V3Re2B (P4132)

The starting structure is that of Mo3Re2C (P4132), with Mo replaced by V, and C replaced by B.

VASP relaxed the atoms and the lattice in PBE, with PBE PAW potentials (B, V_pv, Re), a 520 eV cutoff, Gaussian smearing of 0.1 eV and 4×4×4 k-points along the computed cell's own vectors. The spins are collinear and spin–orbit coupling is left out, so no moment has an orbital part. An atom's moment is the part within a sphere round it, so the atoms' moments needn't add up to the cell's.

Computing times, on virtual CPUs of a shared Intel Xeon server
Method | k-points | Work | Runs | Total CPU time
PBE (VASP) | 4×4×4 | 1 cell of 24 atoms, relaxed | 5 | 3.5 h
A total includes any relaxation, mostly from another method's geometry, and further runs for band edges, spin states, other properties or references, whose cells and meshes can differ.

A machine-learned potential finds that the relaxed structure, once disturbed, distorts and gains about 107 meV per atom or more. The PBE formation energy is against the pure elements, each relaxed by the same method, and has no fitted corrections. In a test on known compounds, such values lay typically 0.05 eV per atom from measured enthalpies, and over 0.18 in one case of ten. It doesn't show whether the crystal is stable against other compounds.

Property | Method and value
Net spin moment of the 24-atom cell | PBE gives 0.00 μB
Formation energy | PBE gives −0.156 eV/atom
Volume | PBE gives 12.97 Å³ per atom

In PBE the state given has no atom with a moment of 0.1 μB or more, and no gap or one of under 0.1 eV. Its spins started with sizes of 2.5 μB on V. The crystal was first relaxed from a start with parallel spins, and two other patterns of signs were then tried at that geometry. Both ended with much the same moments as the first. An order that wasn't tried may lie lower. The relaxation kept the symmetry of the atoms and their starting spins. Any distortions of under 0.02 Å were then averaged out.

The crystal is cubic (P4132). Its 24-atom cell in extended XYZ format, in Å:
24
Lattice="6.7765 0 0 0 6.7765 0 0 0 6.7765" pbc="T T T"
B 5.929 0.847 4.235
B 4.235 5.929 0.847
B 0.847 4.235 5.929
B 2.541 2.541 2.541
V 5.428 6.431 2.541
V 4.737 0.345 5.929
V 1.349 3.043 0.847
V 2.039 3.734 4.235
V 6.431 2.541 5.428
V 0.345 5.929 4.737
V 3.043 0.847 1.349
V 3.734 4.235 2.039
V 2.541 5.428 6.431
V 5.929 4.737 0.345
V 0.847 1.349 3.043
V 4.235 2.039 3.734
Re 1.285 5.492 2.104
Re 2.104 1.285 5.492
Re 5.492 2.104 1.285
Re 4.673 4.673 4.673
Re 3.798 2.979 6.367
Re 2.979 6.367 3.798
Re 6.367 3.798 2.979
Re 0.409 0.409 0.409

Spin moments in μB, in the same order of atoms:
PBE: 0.00 0.00 0.00 0.00 0.00 0.00 0.00 0.00 0.00 0.00 0.00 0.00 0.00 0.00 0.00 0.00 0.00 0.00 0.00 0.00 0.00 0.00 0.00 0.00